Orthorhombic PbFe2SnO6 from first principles

The starting structure is that of BiFeO3 (Pnma), with Bi replaced by equal parts of Pb and Sn in one ordered arrangement.

Our DFT code relaxed the cell in PBEsol, with our DFT code's soft PAW datasets, plane waves to 420 eV, Gaussian smearing of 0.1 eV. A copy was also relaxed with the machine-learned potential SevenNet-l3i5.

Computing times, on virtual CPUs of a shared AMD EPYC server
Method | k-points | One run
PBEsol (our DFT code) | 4×6×6 | 2.1 min on 2 CPUs
r2SCAN (VASP) | 4×6×6 | not given
MS-B86bl (VASP) | 4×6×6 | not given
rMS-RPBEl (VASP) | 4×6×6 | not given
HSE06 (our DFT code) | 4×6×6 | 2.2 min on 16 CPUs
SevenNet-l3i5 | n/a | 1.6 s on 1 CPU
One run is the wall time to compute the 20-atom cell from scratch, at fixed geometry with those k-points, plus any analysis of its bands, orbitals and charges, which differs between methods.

PBEsol: This metal's phonons change too much with the k-mesh or smearing to give. PBEsol often misses the gap of magnetic compounds like this one. Bulk PbFe2SnO6 was computed with parallel spins. At its relaxed geometry under PBEsol, the lower of two antiparallel starts ends about 160 meV per magnetic atom lower, so the moment, gap and stability given are not the ground state's.

The crystal is orthorhombic (Pmn21). Its primitive cell in POSCAR format:
PbFe2SnO6
1.0
7.5924 0 0
0 5.523 0
0 0 5.3152
O Fe Sn Pb
12 4 2 2
Direct
0.5 0.2316 0.8467
0 0.3091 0.0664
0 0.7684 0.3467
0.5 0.6909 0.5664
0.1869 0.9511 0.8264
0.8064 0.5055 0.7322
0.6936 0.4945 0.2322
0.3131 0.0489 0.3264
0.8131 0.9511 0.8264
0.3064 0.4945 0.2322
0.1936 0.5055 0.7322
0.6869 0.0489 0.3264
0.7515 0.2461 0.0004
0.2515 0.7539 0.5004
0.2485 0.2461 0.0004
0.7485 0.7539 0.5004
0 0.6932 0.9643
0.5 0.3068 0.4643
0.5 0.7818 0.0046
0 0.2182 0.5046

Property | Method and value
Formation energy (eV/atom) | PBEsol gives −1.241
Spin moment per atom (μB) | PBEsol gives 0.72
Volume per atom (Å³) | PBEsol gives 11.14, SevenNet-l3i5 gives 12.05

It has no band gap in PBEsol, and the states at the Fermi level are mainly Fe d. The hybrid HSE06 in our DFT code disagrees on the spin moment per atom, giving 1.00 μB. r2SCAN in the program VASP disagrees on the spin moment per atom, giving 1.00 μB. PBEsol+DMFT in the program w2dynamics has no result, as its moments came out too far above those with which the cell was relaxed.

At 0 K, PBEsol finds it unstable in this magnetic order.